Relaxed structures: HgZnS2

One point defect at a time was put into HgZnS2: S vacancy (next to 4 Zn); Hg vacancy (site 1 of 2). The perfect cell has 32 atoms. Its lattice was held, and the atoms relaxed.

HgZnS2 (R3m), relaxed in PBE (VASP):
{"group": "R3m", "cell": {"a": 4.027, "c": 40.054}, "sites": [["Hg", "3a", 0, 0, 0.505], ["Hg", "3a", 0, 0, 0.748], ["S", "3a", 0, 0, 0.0549], ["S", "3a", 0, 0, 0.3121], ["S", "3a", 0, 0, 0.5689], ["S", "3a", 0, 0, 0.8115], ["Zn", "3a", 0, 0, 0.2533], ["Zn", "3a", 0, 0, 0.9964]]}

A neutral S vacancy (next to 4 Zn) in HgZnS2 (R3m), 32-atom cell, relaxed in PBE (VASP):
31
Lattice="8.0543 0 0 4.0271 -6.9752 0 -4.0271 2.3251 -13.3514" pbc="T T T"
Zn -0.064 2.286 -13.247
Zn 2.405 -0.938 -12.832
S 6.055 -3.481 -12.486
S 2.064 -3.473 -12.442
S 0.039 0.033 -12.442
Zn 3.591 -0.254 -10.686
Zn 1.963 -3.623 -10.079
Zn 5.996 -3.515 -10.083
Zn -0.141 0.021 -10.079
S -2.212 1.046 -9.502
S -0.047 -2.354 -9.423
S 3.953 -2.407 -9.45
S 1.907 1.137 -9.45
Hg -2.054 1.137 -6.968
Hg 8.007 -2.354 -6.866
Hg 4.023 -2.347 -6.906
Hg 1.993 1.167 -6.906
S 3.988 -4.674 -5.782
S 8.037 -4.674 -5.771
S 1.996 -1.174 -5.824
S 6.013 -1.168 -5.771
Hg 2.147 -1.087 -3.315
Hg 4.104 -4.608 -3.244
Hg 7.973 -4.572 -3.244
Hg 6.069 -1.275 -3.244
S 2.028 -3.439 -2.218
S 0.051 -0.014 -2.218
S 4.11 0.046 -2.202
S 6.097 -3.457 -1.933
Zn 4.1 -6.49 -0.004
Zn 2.471 -3.67 -0.004

A neutral Hg vacancy (site 1 of 2) in HgZnS2 (R3m), 32-atom cell, relaxed in PBE (VASP):
{"group": "R3m", "cell": {"a": 8.054, "c": 40.054}, "sites": [["Hg", "3a", 0, 0, 0.5026], ["Hg", "9b", 0.0154, 0.5077, 0.5043], ["Hg", "9b", 0.1757, 0.3515, 0.0773], ["S", "3a", 0, 0, 0.0558], ["S", "3a", 0, 0, 0.3138], ["S", "3a", 0, 0, 0.568], ["S", "3a", 0, 0, 0.808], ["S", "9b", 0.0006, 0.5003, 0.3127], ["S", "9b", 0.0044, 0.5022, 0.8104], ["S", "9b", 0.1671, 0.3341, 0.9022], ["S", "9b", 0.1827, 0.3655, 0.3909], ["Zn", "3a", 0, 0, 0.2543], ["Zn", "3a", 0, 0, 0.9968], ["Zn", "9b", 0.0015, 0.5007, 0.2537], ["Zn", "9b", 0.167, 0.3339, 0.3326]]}
